Relaxed structures: Cs2Li2Cd2Te3Se

In Cs2Li2Cd2Te3Se, every Li atom was replaced by Na, K or Ag. Each began in the structure of Cs2Li2Cd2Te3Se, and the atoms and the lattice relaxed within its symmetry.

Cs2Li2Cd2Te3Se (C2), relaxed in r2SCAN (our DFT code):
{"group": "C2", "cell": {"a": 6.51, "b": 15.639, "c": 6.512, "beta": 90.42}, "sites": [["Cd", "4c", 0.2458, 0.2486, 0.7458], ["Cs", "2a", 0, 0.0025, 0], ["Cs", "2b", 0, 0.5034, 0.5], ["Li", "4c", 0.2411, 0.2455, 0.2586], ["Se", "2b", 0, 0.1532, 0.5], ["Te", "2a", 0, 0.3549, 0], ["Te", "2a", 0, 0.6421, 0], ["Te", "2b", 0, 0.8555, 0.5]]}

Cs2Li2Cd2Te3Se (C2), relaxed in r2SCAN+D3(BJ)-ATM (our DFT code):
{"group": "C2", "cell": {"a": 6.459, "b": 15.495, "c": 6.461, "beta": 90.43}, "sites": [["Cd", "4c", 0.2457, 0.2486, 0.7456], ["Cs", "2a", 0, 0.0028, 0], ["Cs", "2b", 0, 0.5036, 0.5], ["Li", "4c", 0.2414, 0.2454, 0.2583], ["Se", "2b", 0, 0.1516, 0.5], ["Te", "2a", 0, 0.3561, 0], ["Te", "2a", 0, 0.6411, 0], ["Te", "2b", 0, 0.8568, 0.5]]}

Cs2Li2Cd2Te3Se (C2), relaxed in r2SCAN-L (VASP):
{"group": "C2", "cell": {"a": 6.504, "b": 15.577, "c": 6.533, "beta": 90.29}, "sites": [["Cd", "4c", 0.2453, 0.2478, 0.7449], ["Cs", "2a", 0, 0.0019, 0], ["Cs", "2b", 0, 0.5033, 0.5], ["Li", "4c", 0.2422, 0.2473, 0.257], ["Se", "2b", 0, 0.1517, 0.5], ["Te", "2a", 0, 0.3554, 0], ["Te", "2a", 0, 0.6412, 0], ["Te", "2b", 0, 0.8563, 0.5]]}

Cs2Li2Cd2Te3Se (C2), relaxed in optB88-vdW (CP2K):
{"group": "C2", "cell": {"a": 6.532, "b": 15.574, "c": 6.535, "beta": 90.33}, "sites": [["Cd", "4c", 0.2467, 0.2486, 0.746], ["Cs", "2a", 0, 0.0028, 0], ["Cs", "2b", 0, 0.5039, 0.5], ["Li", "4c", 0.2413, 0.2454, 0.2583], ["Se", "2b", 0, 0.1492, 0.5], ["Te", "2a", 0, 0.3578, 0], ["Te", "2a", 0, 0.6391, 0], ["Te", "2b", 0, 0.859, 0.5]]}

Cs2Na2Cd2Te3Se (C2), relaxed in PBEsol (our DFT code):
{"group": "C2", "cell": {"a": 6.647, "b": 15.293, "c": 6.649, "beta": 90.91}, "sites": [["Cd", "4c", 0.2449, 0.2496, 0.7455], ["Cs", "2a", 0, 0.0016, 0], ["Cs", "2b", 0, 0.5024, 0.5], ["Na", "4c", 0.2462, 0.2445, 0.2543], ["Se", "2b", 0, 0.1477, 0.5], ["Te", "2a", 0, 0.3619, 0], ["Te", "2a", 0, 0.6355, 0], ["Te", "2b", 0, 0.8626, 0.5]]}

Cs2Na2Cd2Te3Se (C2), relaxed in optB88-vdW (CP2K):
{"group": "C2", "cell": {"a": 6.749, "b": 15.631, "c": 6.749, "beta": 90.73}, "sites": [["Cd", "4c", 0.2468, 0.2497, 0.7466], ["Cs", "2a", 0, 0.0027, 0], ["Cs", "2b", 0, 0.5033, 0.5], ["Na", "4c", 0.244, 0.2443, 0.257], ["Se", "2b", 0, 0.1453, 0.5], ["Te", "2a", 0, 0.3621, 0], ["Te", "2a", 0, 0.6353, 0], ["Te", "2b", 0, 0.8634, 0.5]]}

Cs2K2Cd2Te3Se (C2), unstable to distortion according to a learned potential, relaxed in PBEsol (our DFT code) (doubtful: two programs disagree under PBEsol):
{"group": "C2", "cell": {"a": 7.009, "b": 15.328, "c": 7.009, "beta": 92.19}, "sites": [["Cd", "4c", 0.2415, 0.2514, 0.7446], ["Cs", "2a", 0, 0.9986, 0], ["Cs", "2b", 0, 0.4986, 0.5], ["K", "4c", 0.2475, 0.7428, 0.7488], ["Se", "2b", 0, 0.1479, 0.5], ["Te", "2a", 0, 0.3679, 0], ["Te", "2a", 0, 0.6281, 0], ["Te", "2b", 0, 0.8705, 0.5]]}

Cs2K2Cd2Te3Se (C2), unstable to distortion according to a learned potential, relaxed in optB88-vdW (CP2K):
{"group": "C2", "cell": {"a": 7.084, "b": 15.634, "c": 7.084, "beta": 91.39}, "sites": [["Cd", "4c", 0.2441, 0.2504, 0.7464], ["Cs", "2a", 0, 0.0016, 0], ["Cs", "2b", 0, 0.5017, 0.5], ["K", "4c", 0.2493, 0.7438, 0.7466], ["Se", "2b", 0, 0.1421, 0.5], ["Te", "2a", 0, 0.3676, 0], ["Te", "2a", 0, 0.6276, 0], ["Te", "2b", 0, 0.8711, 0.5]]}

Cs2Ag2Cd2Te3Se (C2), relaxed in PBEsol (our DFT code):
{"group": "C2", "cell": {"a": 6.367, "b": 15.382, "c": 6.37, "beta": 90.41}, "sites": [["Ag", "4c", 0.2474, 0.2473, 0.2528], ["Cd", "4c", 0.2415, 0.2475, 0.7417], ["Cs", "2a", 0, 0.0039, 0], ["Cs", "2b", 0, 0.5048, 0.5], ["Se", "2b", 0, 0.1411, 0.5], ["Te", "2a", 0, 0.362, 0], ["Te", "2a", 0, 0.6362, 0], ["Te", "2b", 0, 0.8623, 0.5]]}

Cs2Ag2Cd2Te3Se (C2), relaxed in r2SCAN+D3(BJ)-ATM (our DFT code):
{"group": "C2", "cell": {"a": 6.431, "b": 15.644, "c": 6.434, "beta": 90.48}, "sites": [["Ag", "4c", 0.2483, 0.2472, 0.2526], ["Cd", "4c", 0.2415, 0.2476, 0.7413], ["Cs", "2a", 0, 0.004, 0], ["Cs", "2b", 0, 0.5048, 0.5], ["Se", "2b", 0, 0.1426, 0.5], ["Te", "2a", 0, 0.3605, 0], ["Te", "2a", 0, 0.6374, 0], ["Te", "2b", 0, 0.8612, 0.5]]}

Cs2Ag2Cd2Te3Se (C2), relaxed in r2SCAN-L (VASP):
{"group": "C2", "cell": {"a": 6.496, "b": 15.74, "c": 6.505, "beta": 90.49}, "sites": [["Ag", "4c", 0.2485, 0.2471, 0.252], ["Cd", "4c", 0.2417, 0.2477, 0.7417], ["Cs", "2a", 0, 0.0038, 0], ["Cs", "2b", 0, 0.5049, 0.5], ["Se", "2b", 0, 0.143, 0.5], ["Te", "2a", 0, 0.3604, 0], ["Te", "2a", 0, 0.6372, 0], ["Te", "2b", 0, 0.8611, 0.5]]}

Cs2Ag2Cd2Te3Se (C2), relaxed in optB88-vdW (CP2K):
{"group": "C2", "cell": {"a": 6.542, "b": 15.658, "c": 6.548, "beta": 90.45}, "sites": [["Ag", "4c", 0.2452, 0.2468, 0.2561], ["Cd", "4c", 0.2422, 0.2478, 0.7419], ["Cs", "2a", 0, 0.0043, 0], ["Cs", "2b", 0, 0.5054, 0.5], ["Se", "2b", 0, 0.139, 0.5], ["Te", "2a", 0, 0.3627, 0], ["Te", "2a", 0, 0.6356, 0], ["Te", "2b", 0, 0.8639, 0.5]]}
